Relaxed structures: In2BP3

A uniaxial stress strained In2BP3 along [001]. Positive strain is tensile. Indices refer to the conventional cell of the ordered crystal (I-4m2). The atoms and the rest of the lattice relaxed, so that the only stress is the imposed one.

In2BP3 (I-4m2), relaxed in r2SCAN (VASP):
{"group": "I-4m2", "cell": {"a": 3.771, "c": 17.218}, "sites": [["B", "2a", 0, 0, 0], ["In", "4e", 0, 0, 0.3439], ["P", "2d", 0, 0.5, 0.75], ["P", "4f", 0, 0.5, 0.0602]]}

In2BP3 (I-4m2), relaxed in SOGGA (VASP):
{"group": "I-4m2", "cell": {"a": 3.731, "c": 17.094}, "sites": [["B", "2a", 0, 0, 0], ["In", "4e", 0, 0, 0.3444], ["P", "2d", 0, 0.5, 0.75], ["P", "4f", 0, 0.5, 0.0589]]}

In2BP3 (I-4m2), relaxed in TPSS (VASP):
{"group": "I-4m2", "cell": {"a": 3.781, "c": 17.362}, "sites": [["B", "2a", 0, 0, 0], ["In", "4e", 0, 0, 0.3442], ["P", "2d", 0, 0.5, 0.75], ["P", "4f", 0, 0.5, 0.0594]]}

In2BP3 (I-4m2), -3% uniaxial strain along [001], relaxed in r2SCAN (VASP):
{"group": "I-4m2", "cell": {"a": 3.813, "c": 16.701}, "sites": [["B", "2a", 0, 0, 0], ["In", "4e", 0, 0, 0.3441], ["P", "2d", 0, 0.5, 0.75], ["P", "4f", 0, 0.5, 0.06]]}

In2BP3 (I-4m2), -3% uniaxial strain along [001], relaxed in PBEsol (VASP):
{"group": "I-4m2", "cell": {"a": 3.791, "c": 16.622}, "sites": [["B", "2a", 0, 0, 0], ["In", "4e", 0, 0, 0.3446], ["P", "2d", 0, 0.5, 0.75], ["P", "4f", 0, 0.5, 0.0588]]}

In2BP3 (I-4m2), -3% uniaxial strain along [001], relaxed in SOGGA (VASP):
{"group": "I-4m2", "cell": {"a": 3.774, "c": 16.581}, "sites": [["B", "2a", 0, 0, 0], ["In", "4e", 0, 0, 0.3447], ["P", "2d", 0, 0.5, 0.75], ["P", "4f", 0, 0.5, 0.0584]]}

In2BP3 (I-4m2), -3% uniaxial strain along [001], relaxed in TPSS (VASP):
{"group": "I-4m2", "cell": {"a": 3.825, "c": 16.841}, "sites": [["B", "2a", 0, 0, 0], ["In", "4e", 0, 0, 0.3445], ["P", "2d", 0, 0.5, 0.75], ["P", "4f", 0, 0.5, 0.0591]]}

In2BP3 (I-4m2), -1.5% uniaxial strain along [001], relaxed in r2SCAN (VASP):
{"group": "I-4m2", "cell": {"a": 3.791, "c": 16.959}, "sites": [["B", "2a", 0, 0, 0], ["In", "4e", 0, 0, 0.344], ["P", "2d", 0, 0.5, 0.75], ["P", "4f", 0, 0.5, 0.0601]]}

In2BP3 (I-4m2), -1.5% uniaxial strain along [001], relaxed in PBEsol (VASP):
{"group": "I-4m2", "cell": {"a": 3.768, "c": 16.879}, "sites": [["B", "2a", 0, 0, 0], ["In", "4e", 0, 0, 0.3444], ["P", "2d", 0, 0.5, 0.75], ["P", "4f", 0, 0.5, 0.059]]}

In2BP3 (I-4m2), -1.5% uniaxial strain along [001], relaxed in SOGGA (VASP):
{"group": "I-4m2", "cell": {"a": 3.752, "c": 16.837}, "sites": [["B", "2a", 0, 0, 0], ["In", "4e", 0, 0, 0.3446], ["P", "2d", 0, 0.5, 0.75], ["P", "4f", 0, 0.5, 0.0587]]}

In2BP3 (I-4m2), -1.5% uniaxial strain along [001], relaxed in TPSS (VASP):
{"group": "I-4m2", "cell": {"a": 3.802, "c": 17.101}, "sites": [["B", "2a", 0, 0, 0], ["In", "4e", 0, 0, 0.3443], ["P", "2d", 0, 0.5, 0.75], ["P", "4f", 0, 0.5, 0.0593]]}

In2BP3 (I-4m2), +1.5% uniaxial strain along [001], relaxed in r2SCAN (VASP):
{"group": "I-4m2", "cell": {"a": 3.752, "c": 17.476}, "sites": [["B", "2a", 0, 0, 0], ["In", "4e", 0, 0, 0.3438], ["P", "2d", 0, 0.5, 0.75], ["P", "4f", 0, 0.5, 0.0602]]}

In2BP3 (I-4m2), +1.5% uniaxial strain along [001], relaxed in PBEsol (VASP):
{"group": "I-4m2", "cell": {"a": 3.728, "c": 17.393}, "sites": [["B", "2a", 0, 0, 0], ["In", "4e", 0, 0, 0.3442], ["P", "2d", 0, 0.5, 0.75], ["P", "4f", 0, 0.5, 0.0593]]}

In2BP3 (I-4m2), +1.5% uniaxial strain along [001], relaxed in SOGGA (VASP):
{"group": "I-4m2", "cell": {"a": 3.711, "c": 17.35}, "sites": [["B", "2a", 0, 0, 0], ["In", "4e", 0, 0, 0.3443], ["P", "2d", 0, 0.5, 0.75], ["P", "4f", 0, 0.5, 0.059]]}

In2BP3 (I-4m2), +1.5% uniaxial strain along [001], relaxed in TPSS (VASP):
{"group": "I-4m2", "cell": {"a": 3.762, "c": 17.622}, "sites": [["B", "2a", 0, 0, 0], ["In", "4e", 0, 0, 0.3441], ["P", "2d", 0, 0.5, 0.75], ["P", "4f", 0, 0.5, 0.0594]]}

In2BP3 (I-4m2), +3% uniaxial strain along [001], relaxed in r2SCAN (VASP):
{"group": "I-4m2", "cell": {"a": 3.734, "c": 17.734}, "sites": [["B", "2a", 0, 0, 0], ["In", "4e", 0, 0, 0.3438], ["P", "2d", 0, 0.5, 0.75], ["P", "4f", 0, 0.5, 0.0602]]}

In2BP3 (I-4m2), +3% uniaxial strain along [001], relaxed in PBEsol (VASP):
{"group": "I-4m2", "cell": {"a": 3.71, "c": 17.65}, "sites": [["B", "2a", 0, 0, 0], ["In", "4e", 0, 0, 0.3441], ["P", "2d", 0, 0.5, 0.75], ["P", "4f", 0, 0.5, 0.0593]]}

In2BP3 (I-4m2), +3% uniaxial strain along [001], relaxed in SOGGA (VASP):
{"group": "I-4m2", "cell": {"a": 3.692, "c": 17.606}, "sites": [["B", "2a", 0, 0, 0], ["In", "4e", 0, 0, 0.3442], ["P", "2d", 0, 0.5, 0.75], ["P", "4f", 0, 0.5, 0.059]]}

In2BP3 (I-4m2), +3% uniaxial strain along [001], relaxed in TPSS (VASP):
{"group": "I-4m2", "cell": {"a": 3.743, "c": 17.883}, "sites": [["B", "2a", 0, 0, 0], ["In", "4e", 0, 0, 0.3441], ["P", "2d", 0, 0.5, 0.75], ["P", "4f", 0, 0.5, 0.0595]]}

In2BP3 (I-4m2), +3% uniaxial strain along [001], other dimensions held, relaxed in r2SCAN (VASP):
{"group": "I-4m2", "cell": {"a": 3.771, "c": 17.734}, "sites": [["B", "2a", 0, 0, 0], ["In", "4e", 0, 0, 0.3437], ["P", "2d", 0, 0.5, 0.75], ["P", "4f", 0, 0.5, 0.0604]]}

In2BP3 (I-4m2), +3% uniaxial strain along [001], other dimensions held, relaxed in PBEsol (VASP):
{"group": "I-4m2", "cell": {"a": 3.747, "c": 17.65}, "sites": [["B", "2a", 0, 0, 0], ["In", "4e", 0, 0, 0.344], ["P", "2d", 0, 0.5, 0.75], ["P", "4f", 0, 0.5, 0.0596]]}

In2BP3 (I-4m2), +3% uniaxial strain along [001], other dimensions held, relaxed in SOGGA (VASP):
{"group": "I-4m2", "cell": {"a": 3.731, "c": 17.606}, "sites": [["B", "2a", 0, 0, 0], ["In", "4e", 0, 0, 0.3441], ["P", "2d", 0, 0.5, 0.75], ["P", "4f", 0, 0.5, 0.0593]]}

In2BP3 (I-4m2), +3% uniaxial strain along [001], other dimensions held, relaxed in TPSS (VASP):
{"group": "I-4m2", "cell": {"a": 3.781, "c": 17.883}, "sites": [["B", "2a", 0, 0, 0], ["In", "4e", 0, 0, 0.344], ["P", "2d", 0, 0.5, 0.75], ["P", "4f", 0, 0.5, 0.0597]]}
